Orthorhombic Lu4La2Mn23 from first principles

The starting structure is that of Er4Y2Fe23 (Imm2), with Fe replaced by Mn, Y replaced by La, and Er replaced by Lu.

VASP relaxed the atoms and the lattice in PBE, with PBE PAW potentials (Mn_pv, La, Lu_3), a 520 eV cutoff, Gaussian smearing of 0.1 eV and 4×4×4 k-points along the computed cell's own vectors. The spins are collinear and spin–orbit coupling is left out, so no moment has an orbital part. An atom's moment is the part within a sphere round it, so the atoms' moments needn't add up to the cell's. In a test, such moments on V to Ni lay typically 0.2 to 0.4 μB from measured ordered moments.

Computing times, on virtual CPUs of a shared Intel Xeon server
Method | k-points | Work | Runs | Total CPU time
PBE (VASP) | 4×4×4 | 1 cell of 29 atoms, relaxed | 3 | 56 h
A total includes any relaxation, mostly from another method's geometry, and further runs for band edges, spin states, other properties or references, whose cells and meshes can differ.

The PBE formation energy is against the pure elements, each relaxed by the same method, and has no fitted corrections. In a test on known compounds, such values lay typically 0.05 eV per atom from measured enthalpies, and over 0.18 in one case of ten.

Net spin moment of the 29-atom cell: PBE gives 12.19 μB
Formation energy: PBE gives 0.057 eV/atom
Volume: PBE gives 14.91 Å³ per atom

In PBE the state given has antiparallel spins that don't cancel, and no gap or one of under 0.1 eV. Its spins started with sizes of 4 μB on Mn. The crystal was relaxed from a start with parallel spins. No other order was tried, so the true one is left open. The relaxation kept the symmetry of the atoms and their starting spins. Any distortions of under 0.02 Å were then averaged out.

As the formation energy is positive, the crystal is unstable against its elements in this method.

The crystal is orthorhombic (Imm2). Its 29-atom cell in POSCAR format:
Lu4La2Mn23
1.0
-4.2245 6.0397 4.2377
4.2245 -6.0397 4.2377
4.2245 6.0397 -4.2377
Mn La Lu
23 2 4
Direct
0.9617 0.6432 0.3185
0.677 0.3535 0.3235
0.6801 0.6477 0.3243
0.6801 0.3558 0.0325
0.03 0.3535 0.6765
0.3247 0.6432 0.6815
0.3234 0.3558 0.6757
0.3234 0.6477 0.9675
0.995 0.995 0
0.368 0.2446 0.1234
0.8762 0.755 0.1212
0.875 0.2414 0.1217
0.875 0.7533 0.6336
0.6339 0.755 0.8788
0.1212 0.2446 0.8766
0.1197 0.7533 0.8783
0.1197 0.2414 0.3664
0.5056 0.4991 0.505
0.5056 0.0006 0.0065
0.5081 0.5081 0
0.9941 0.4991 0.9935
0.9941 0.0006 0.495
0.9875 0.4875 0.5
0.3013 0.9984 0.6971
0.3013 0.6043 0.3029
0.29 0.0026 0.2875
0.7066 0.0018 0.2952
0.7066 0.4114 0.7048
0.7151 0.0026 0.7125

Spin moments in μB, in the same order of atoms:
PBE: 1.71 1.51 1.60 1.60 1.51 1.71 1.60 1.60 −2.77 2.09 1.62 1.85 1.85 1.62 2.09 1.85 1.85 −2.20 −2.20 −2.32 −2.20 −2.20 −2.33 0.00 0.00 0.02 0.06 0.06 0.02